Tetragonal Ca4Cd from first principles

Ca4Cd was modelled from Ca4Mg (C2/m) by replacing Mg by Cd.

How was it computed?
Structure relaxed by r2SCAN in a DFT program. Relaxed separately: the hybrid HSE06, PBEsol and the machine-learned potential PET-OMAD-S.

Computing times, on virtual CPUs of a shared AMD EPYC server
Method | k-points | One run
r2SCAN | 10×10×10 | 1.7 min on 1 CPU
PBEsol | 10×10×10 | 68 s on 1 CPU
r2SCAN (second run) | 10×10×10 | 79 s on 1 CPU
HSE06 | 8×8×8 | 40 s on 8 CPUs
PET-OMAD-S | n/a | under 1 s on 1 CPU
One run is the wall time to compute the 5-atom cell from scratch, at fixed geometry with those k-points, plus any analysis of its bands, orbitals and charges, which differs between methods.

HSE06 tends to make a metal's bands too wide and its moments too large, so a GGA is often nearer to measurement. The density of states is a broadened average over interpolated bands, and can be 20% or more from the value at the Fermi level itself.

What does the calculation predict?
Property | Method and value
Formation energy (eV/atom) | r2SCAN gives −0.140, HSE06 gives −0.126, PBEsol gives −0.133, PET-OMAD-S gives −0.130
Volume per atom (Å³) | r2SCAN gives 37.07, HSE06 gives 37.98, PBEsol gives 35.18, PET-OMAD-S gives 35.34
Bulk modulus (GPa) | HSE06 gives 20, PBEsol gives 22
Density of states at E_F (states/eV per atom) | r2SCAN gives 0.98, HSE06 gives 0.70, PBEsol gives 1.08
Shear modulus (GPa) | HSE06 gives 9, PBEsol gives 10
Debye temperature from elasticity (K) | HSE06 gives 192, PBEsol gives 196
Highest phonon at Γ (cm⁻¹) | r2SCAN gives 168, HSE06 gives 161, PBEsol gives 168, PET-OMAD-S gives 157

It has no band gap in r2SCAN. It has none in HSE06 either.

What is known of its stability?
At 0 K, r2SCAN finds no imaginary vibration at the zone centre, though PET-OMAD-S finds it unstable against strain.

Where are the atoms?
{"space_group": "I4/m (No. 87)", "abc_angstrom": [9.691, 9.691, 3.947], "angles": [90, 90, 90], "sites": [["Cd", "2a", 0, 0, 0], ["Ca", "8h", 0.4286, 0.2357, 0]]}